Relaxed structures: WS2

Sheets with different numbers of (0001) layers were taken from layered WS2, stacked as in the bulk. Each sheet stands free in vacuum, and its atoms and in-plane lattice relaxed.

A sheet of WS2 (P63/mmc), 5 layers, relaxed in PBE+D3(BJ) (VASP):
15
Lattice="3.1546 0 0 -1.5773 2.7319 0 0 0 40.4024" pbc="T T F"
S 0 1.821 6.465
W 1.577 0.911 8.043
S 0 1.821 9.618
S 1.577 0.911 12.551
W 0 1.821 14.126
S 1.577 0.911 15.7
S 0 1.821 18.626
W 1.577 0.911 20.201
S 0 1.821 21.776
S 1.577 0.911 24.702
W 0 1.821 26.277
S 1.577 0.911 27.852
S 0 1.821 30.784
W 1.577 0.911 32.36
S 0 1.821 33.937
